Relaxed structures: TbPo

Films of TbPo with (110) faces were cut to different thicknesses. Each has the bulk's composition, and bare surfaces. The in-plane lattice was held at the bulk's, and all atoms relaxed.

TbPo (Fm-3m), spin-polarized, relaxed in PBEsol (our DFT code):
{"group": "Fm-3m", "cell": {"a": 6.331}, "sites": [["Po", "4b", 0, 0, 0.5], ["Tb", "4a", 0, 0, 0]]}

TbPo (Fm-3m), spin-polarized, relaxed in r2SCAN (VASP):
{"group": "Fm-3m", "cell": {"a": 6.409}, "sites": [["Po", "4b", 0, 0, 0.5], ["Tb", "4a", 0, 0, 0]]}

The (110) surface of TbPo (Fm-3m), 9.0 Å film, spin-polarized, relaxed in PBEsol (our DFT code):
8
Lattice="4.4763 0 0 0 6.3305 0 0 0 19.7145" pbc="T T F"
Po 2.238 0 6.264
Tb 2.238 3.165 6.827
Tb 0 0 8.548
Po 0 3.165 8.92
Po 2.238 0 10.794
Tb 2.238 3.165 11.167
Tb 0 0 12.888
Po 0 3.165 13.45
